Orthorhombic MgZn5S6 from first principles

MgZn5S6 was built from MgCd5Te6 (C222; itself made from CdTe by substitution) by replacing Te by S, then replacing Cd by Zn.

The geometry is from PBEsol (VASP, 450 eV cutoff) under symmetry constraints. Single-point runs followed with the hybrid HSE06 (VASP) and the hybrid r2SCANh (VASP). Values from the machine-learned potential PET-MAD-S 1.6 follow a separate relaxation.

Computing times, on virtual CPUs of a shared Intel Xeon server
Method | k-points | One run
PBEsol (VASP) | 4×4×4 | 3.5 min on 1 CPU
r2SCANh (VASP) | 3×3×2 | 4.5 min on 12 CPUs
HSE06 (VASP) | 3×3×3 | 6.2 min on 16 CPUs
PET-MAD-S 1.6 | n/a | under 1 s on 1 CPU
One run is the wall time to compute the 12-atom cell from scratch, at fixed geometry with those k-points, plus any analysis of its bands, orbitals and charges, which differs between methods. Semilocal runs correct the energies, forces and stresses of HSE06 (VASP) for a coarse k-mesh, and a single run's time leaves them out.

The formation energy's elemental references include the S8 molecule. r2SCANh is a global hybrid on r2SCAN. The HSE06 k-mesh is coarse, which can put its gap about 0.1 eV off.

The crystal is orthorhombic (C222). Its primitive cell in POSCAR format:
MgZn5S6
1.0
2.7031 -8.112 0
2.7031 8.112 0
0 0 5.4066
Mg Zn S
1 5 6
Direct
0 0 0
0.3324 0.6676 0
0.8312 0.1688 0.5
0.6676 0.3324 0
0.1688 0.8312 0.5
0.5 0.5 0.5
0.8293 0.6562 0.2583
0.3438 0.1707 0.7417
0.1707 0.3438 0.2583
0.6562 0.8293 0.7417
0.5 0 0.2474
0 0.5 0.7526

Mg has 4 S at 2.42 Å; Zn has 4 S at 2.32 to 2.33 Å.

Band gap (eV): PBEsol gives 2.24, HSE06 gives 3.60, r2SCANh gives 3.59
Formation energy (eV/atom): PBEsol gives −0.908, PET-MAD-S 1.6 gives −1.126
Volume per atom (Å³): PBEsol gives 19.76, PET-MAD-S 1.6 gives 20.06
Mean static permittivity: PBEsol gives 8.6
Bulk modulus (GPa): PBEsol gives 75, PET-MAD-S 1.6 gives 72
Harmonic-mean electron mass (m_e): PBEsol gives 0.181, HSE06 gives 0.210

In PBEsol the gap is direct; the valence edge is mainly S p; the conduction edge is mainly S s and Zn s.

At 0 K, PBEsol finds no imaginary vibration at the zone centre.